Relaxed structures: InGaSe2

In InGaSe2, every Se atom was replaced by O or Te. Each began in the structure of InGaSe2, and the atoms and the lattice relaxed within its symmetry.

InGaO2 (P-6m2), relaxed in PBE+D3(BJ) (VASP):
{"group": "P-6m2", "cell": {"a": 3.28, "c": 13.059}, "sites": [["Ga", "2g", 0, 0, 0.0954], ["In", "2i", "2/3", "1/3", 0.3919], ["O", "2h", "1/3", "2/3", 0.3235], ["O", "2i", "2/3", "1/3", 0.1435]]}
